Relaxed structures: WGeSi

Superlattices of WGeSi and MoGeSi were built with (001) interfaces. Each has n planes of W and then n of Mo, and n was varied. Indices refer to the conventional cell of the ordered crystal (Cmmm). On the tetragonal axes of the simpler crystal in which Si and Ge aren't told apart, (001) is of the type {110}. Each stands free: its atoms and lattice relaxed, so the two kinds of layer share one in-plane lattice. The two pure crystals are given unstrained, in the same structure.

WGeSi (Cmmm), relaxed in PBEsol (CP2K):
{"group": "Cmmm", "cell": {"a": 4.629, "b": 8.056, "c": 4.624}, "sites": [["Ge", "4i", 0, 0.3339, 0], ["Si", "4j", 0, 0.1612, 0.5], ["W", "2a", 0, 0, 0], ["W", "2c", 0, 0.5, 0.5]]}

MoWGe2Si2 (Cmmm), 1 + 1 superlattice, relaxed in r2SCAN (VASP):
{"group": "Cmmm", "cell": {"a": 4.62, "b": 7.992, "c": 4.623}, "sites": [["Ge", "4i", 0, 0.334, 0], ["Mo", "2a", 0, 0, 0], ["Si", "4j", 0, 0.1606, 0.5], ["W", "2c", 0, 0.5, 0.5]]}

MoWGe2Si2 (Cmmm), 1 + 1 superlattice, relaxed in PBE (VASP):
{"group": "Cmmm", "cell": {"a": 4.645, "b": 8.069, "c": 4.647}, "sites": [["Ge", "4i", 0, 0.3338, 0], ["Mo", "2a", 0, 0, 0], ["Si", "4j", 0, 0.1607, 0.5], ["W", "2c", 0, 0.5, 0.5]]}

MoWGe2Si2 (Cmmm), 1 + 1 superlattice, relaxed in PBEsol (CP2K):
{"group": "Cmmm", "cell": {"a": 4.624, "b": 8.055, "c": 4.627}, "sites": [["Ge", "4i", 0, 0.334, 0], ["Mo", "2a", 0, 0, 0], ["Si", "4j", 0, 0.1608, 0.5], ["W", "2c", 0, 0.5, 0.5]]}

MoWGe2Si2 (Cmm2), 2 + 2 superlattice, relaxed in PBE (VASP):
{"group": "Cmm2", "cell": {"a": 4.649, "b": 8.074, "c": 9.288}, "sites": [["Ge", "4e", 0, 0.3341, 0.4994], ["Ge", "4e", 0, 0.3342, 0.0006], ["Mo", "2a", 0, 0, 0.0004], ["Mo", "2b", 0, 0.5, 0.2496], ["Si", "4e", 0, 0.1604, 0.2496], ["Si", "4e", 0, 0.161, 0.7504], ["W", "2a", 0, 0, 0.4996], ["W", "2b", 0, 0.5, 0.7504]]}

MoWGe2Si2 (Cmm2), 2 + 2 superlattice, relaxed in PBEsol (CP2K):
{"group": "Cmm2", "cell": {"a": 4.627, "b": 8.059, "c": 9.246}, "sites": [["Ge", "4e", 0, 0.3342, 0.4995], ["Ge", "4e", 0, 0.3343, 0.0004], ["Mo", "2a", 0, 0, 0.0003], ["Mo", "2b", 0, 0.5, 0.2498], ["Si", "4e", 0, 0.1603, 0.2498], ["Si", "4e", 0, 0.1609, 0.7502], ["W", "2a", 0, 0, 0.4998], ["W", "2b", 0, 0.5, 0.7502]]}

MoGeSi (Cmmm), relaxed in PBEsol (CP2K):
{"group": "Cmmm", "cell": {"a": 4.623, "b": 8.067, "c": 4.619}, "sites": [["Ge", "4i", 0, 0.3345, 0], ["Mo", "2a", 0, 0, 0], ["Mo", "2c", 0, 0.5, 0.5], ["Si", "4j", 0, 0.1603, 0.5]]}
